Relaxed structures: HfTi3Ge2Si6

One point defect at a time was put into HfTi3Ge2Si6: Si vacancy (next to 4 Ge, 1 Hf, 5 Si and 4 Ti); Ge vacancy (10-fold site). The perfect cell has 36 atoms. Its lattice was held, and the atoms relaxed.

HfTi3Ge2Si6 (C2), relaxed in r2SCAN:
{"group": "C2", "cell": {"a": 4.906, "b": 8.437, "c": 8.674, "beta": 90.1}, "sites": [["Ge", "2a", 0, 0.6641, 0], ["Ge", "2b", 0, 0.1633, 0.5], ["Hf", "2b", 0, 0.5002, 0.5], ["Si", "2a", 0, 0.3379, 0], ["Si", "2b", 0, 0.8392, 0.5], ["Si", "4c", 0.245, 0.0871, 0.245], ["Si", "4c", 0.2465, 0.9091, 0.7548], ["Ti", "2a", 0, 0.9993, 0], ["Ti", "4c", 0.2498, 0.7517, 0.2491]]}

HfTi3Ge2Si6 (C2), relaxed in PBEsol:
{"group": "C2", "cell": {"a": 4.881, "b": 8.369, "c": 8.649, "beta": 90.05}, "sites": [["Ge", "2a", 0, 0.6653, 0], ["Ge", "2b", 0, 0.1643, 0.5], ["Hf", "2b", 0, 0.5005, 0.5], ["Si", "2a", 0, 0.3367, 0], ["Si", "2b", 0, 0.8382, 0.5], ["Si", "4c", 0.2451, 0.0855, 0.245], ["Si", "4c", 0.2466, 0.9107, 0.7549], ["Ti", "2a", 0, 0.9997, 0], ["Ti", "4c", 0.2499, 0.7514, 0.2492]]}

A neutral Si vacancy (next to 4 Ge, 1 Hf, 5 Si and 4 Ti) in HfTi3Ge2Si6 (C2), 36-atom cell, relaxed in r2SCAN:
35
Lattice="0 8.4372 0 7.3588 4.2186 0.0062 -2.4604 -4.2186 -8.6757" pbc="T T T"
Ge 2.47 -1.381 -8.661
Ti -0.013 0.011 -8.661
Ge -0.05 2.874 -8.657
Ti 2.456 4.195 -8.669
Si 0.004 5.597 -8.657
Ge -2.428 -1.448 -8.637
Si -1.194 -0.867 -6.55
Si 1.149 3.555 -6.576
Si 3.668 4.976 -6.556
Si 1.197 0.75 -6.543
Ti -1.227 2.008 -6.522
Ti 3.623 2.118 -6.498
Ti 1.293 6.342 -6.511
Si 3.811 7.763 -6.537
Ge -0.019 -1.405 -4.371
Hf -0.035 4.263 -4.355
Ge 4.937 7.093 -4.364
Si -0.008 1.356 -4.336
Ge 2.412 2.852 -4.344
Hf 4.904 4.209 -4.349
Si 2.466 5.57 -4.334
Hf 2.45 8.42 -4.342
Si 4.837 9.813 -4.249
Ti 1.216 2.097 -2.164
Ti 3.681 6.336 -2.159
Si 3.648 3.487 -2.119
Si 1.246 4.984 -2.135
Si 6.139 4.994 -2.129
Si 1.196 7.705 -2.145
Si 6.131 7.705 -2.108
Si 3.684 9.216 -2.107
Ti 6.143 10.546 -2.142
Ti 0.009 0.014 -0.034
Si 0.006 5.561 -0.008
Si 4.891 5.588 0.005

A neutral Si vacancy (next to 4 Ge, 1 Hf, 5 Si and 4 Ti) in HfTi3Ge2Si6 (C2), 36-atom cell, relaxed in PBEsol:
35
Lattice="0 8.3686 0 7.3209 4.1843 0.0031 -2.444 -4.1843 -8.6504" pbc="T T T"
Ge -2.422 -1.435 -8.619
Ti -0.01 0.005 -8.639
Si 2.424 1.367 -8.647
Ge -0.039 2.83 -8.639
Si 0.002 5.553 -8.619
Ge 2.463 6.989 -8.635
Si 1.158 3.529 -6.562
Si -1.188 -0.852 -6.531
Si 1.193 0.732 -6.526
Ti -1.218 2.003 -6.502
Ti 3.611 2.1 -6.482
Si 3.654 4.924 -6.54
Ti 1.286 6.29 -6.489
Si 3.792 7.713 -6.515
Ge -0.012 -1.391 -4.35
Hf -0.041 4.23 -4.361
Si -0.007 1.357 -4.322
Ge 2.401 2.82 -4.334
Hf 4.88 4.172 -4.337
Si 2.453 5.535 -4.324
Ge 4.906 7.016 -4.346
Hf 2.439 8.353 -4.328
Si 4.819 9.738 -4.255
Ti 1.213 2.082 -2.155
Ti 3.662 6.28 -2.156
Si 3.632 3.467 -2.114
Si 1.236 4.924 -2.136
Si 6.111 4.936 -2.12
Si 1.191 7.657 -2.134
Si 6.098 7.661 -2.115
Si 3.665 9.132 -2.102
Ti 6.111 10.463 -2.141
Ti 0.015 0.015 -0.021
Si 0.008 5.528 -0.009
Ti 4.892 8.346 0.001

A neutral Ge vacancy (10-fold site) in HfTi3Ge2Si6 (C2), 36-atom cell, relaxed in r2SCAN:
35
Lattice="0 8.4372 0 7.3588 4.2186 0.0062 -2.4604 -4.2186 -8.6757" pbc="T T T"
Ge -2.438 -1.355 -8.657
Ti -2.448 -4.18 -8.634
Si 4.884 5.593 -8.645
Si 1.236 3.474 -6.553
Si -1.137 -0.748 -6.538
Si 1.16 0.708 -6.523
Ti -1.222 2.095 -6.502
Ti 3.67 2.069 -6.512
Si 3.641 4.974 -6.525
Si -1.207 5.054 -6.519
Ti 1.224 6.337 -6.523
Si 3.716 7.693 -6.535
Si -0.004 1.274 -4.337
Ge 2.441 2.821 -4.349
Hf -0.004 4.208 -4.337
Hf 4.901 4.193 -4.335
Si 2.363 5.623 -4.32
Ge 4.911 7.04 -4.319
Hf 2.45 8.411 -4.332
Si 4.988 9.841 -4.348
Ti 1.214 2.095 -2.172
Si 1.199 5.054 -2.155
Ti 3.682 6.288 -2.156
Si 3.636 3.474 -2.132
Si 6.192 4.927 -2.144
Si 1.13 7.689 -2.135
Si 6.115 7.693 -2.114
Si 3.71 9.192 -2.143
Ti 6.128 10.556 -2.144
Ge 4.906 2.85 0.004
Ti 2.441 4.257 -0.039
Si 4.906 5.594 0.004
Ge 2.43 7.083 -0.017
Ti 4.906 8.442 0.004
Si 2.468 9.811 -0.022

A neutral Ge vacancy (10-fold site) in HfTi3Ge2Si6 (C2), 36-atom cell, relaxed in PBEsol:
35
Lattice="0 8.3686 0 7.3209 4.1843 0.0031 -2.444 -4.1843 -8.6504" pbc="T T T"
Ti -2.434 -4.154 -8.614
Ge -2.423 -1.353 -8.631
Si 4.865 5.559 -8.625
Si -1.124 -0.738 -6.515
Si 1.165 0.707 -6.514
Ti -1.213 2.081 -6.485
Ti 3.652 2.057 -6.495
Si 1.231 3.458 -6.533
Si 3.634 4.917 -6.505
Si -1.209 4.987 -6.511
Ti 1.221 6.285 -6.499
Si 3.697 7.643 -6.519
Si -0.002 1.293 -4.325
Ge 2.429 2.792 -4.335
Hf 4.895 4.147 -4.322
Hf -0.002 4.209 -4.325
Si 2.376 5.569 -4.31
Ge 4.888 6.976 -4.311
Hf 2.422 8.331 -4.324
Si 4.941 9.754 -4.336
Ti 1.209 2.081 -2.165
Ti 3.666 6.242 -2.151
Si 3.62 3.459 -2.127
Si 6.152 4.891 -2.132
Si 1.205 4.987 -2.139
Si 1.121 7.63 -2.135
Si 6.086 7.643 -2.114
Si 3.683 9.101 -2.141
Ti 6.096 10.47 -2.147
Ge 4.881 2.813 0.002
Ti 2.43 4.215 -0.035
Si 4.881 5.56 0.002
Ge 2.419 7.016 -0.019
Ti 4.881 8.375 0.002
Si 2.452 9.743 -0.021
